Relaxed structures: Al2O3

Biaxial strain was applied to Al2O3 in the (001) plane. Positive strain is tensile. The atoms and the rest of the lattice relaxed, so that the only stress is the imposed one.

Al2O3 (C2/m), +0.5% biaxial strain in the (001) plane, relaxed in PBE (ABINIT):
{"group": "C2/m", "cell": {"a": 11.986, "b": 2.954, "c": 5.656, "beta": 104.07}, "sites": [["Al", "4i", 0.0893, 0, 0.7946], ["Al", "4i", 0.1578, 0.5, 0.3167], ["O", "4i", 0.0048, 0.5, 0.7417], ["O", "4i", 0.1593, 0, 0.1088], ["O", "4i", 0.1739, 0, 0.5682]]}

Al2O3 (C2/m), +1.5% biaxial strain in the (001) plane, other dimensions held, relaxed in PBE (ABINIT):
{"group": "C2/m", "cell": {"a": 12.105, "b": 2.984, "c": 5.673, "beta": 104.22}, "sites": [["Al", "4i", 0.0884, 0, 0.7937], ["Al", "4i", 0.1575, 0.5, 0.3165], ["O", "4i", 0.005, 0.5, 0.7408], ["O", "4i", 0.1572, 0, 0.1089], ["O", "4i", 0.1744, 0, 0.57]]}
